Tetragonal CdZn5As4 from first principles

This crystal was derived from CdZn5P4 (P-42m; itself made from Zn3P2 by substitution) by replacing P by As.

Method
PBEsol: plane-wave DFT (VASP), gave the structure
PET-OMat-S: machine-learned potential, relaxed for itself

Computing times, on virtual CPUs of a shared server
Method | k-points | One run
PBEsol (VASP) | 6×6×6 | 3.5 min on 2 CPUs
PET-OMat-S | n/a | under 1 s on 1 CPU
One run is the wall time to compute the 10-atom cell from scratch, at fixed geometry with those k-points, plus any analysis of its bands, orbitals and charges, which differs between methods.

A machine-learned potential finds that this structure, once disturbed, distorts and gains at least 117 meV per atom. The density of states is a broadened average over interpolated bands, and can be 20% or more from the value at the Fermi level itself. The orbitals' densities at the program's own Fermi level add up to more than the PBEsol density of states. Two such values in three are over 10% too low, and some by half.

Structure
data_CdZn5As4
_symmetry_space_group_name_H-M 'P-42m'
_symmetry_Int_Tables_number 111
_cell_length_a 6.006
_cell_length_b 6.006
_cell_length_c 5.787
_cell_angle_alpha 90
_cell_angle_beta 90
_cell_angle_gamma 90
loop_
_atom_site_label
_atom_site_fract_x
_atom_site_fract_y
_atom_site_fract_z
As1 0.237 0.237 0.2518
Zn1 0 0.5 0.5
Zn2 0 0.5 0
Zn3 0 0 0.5
Cd1 0.5 0.5 0

Properties
Formation energy (eV/atom): PBEsol gives 0.089, PET-OMat-S gives 0.038
Volume per atom (Å³): PBEsol gives 20.87, PET-OMat-S gives 22.22
Density of states at E_F (states/eV per atom): PBEsol gives 0.18

It has no band gap in PBEsol, and the states at the Fermi level are mainly As p and Zn s.

Stability
At 0 K, PET-OMat-S finds it unstable, with imaginary vibration at the zone centre (down to 43i cm⁻¹). In PBEsol it is unstable against its elements.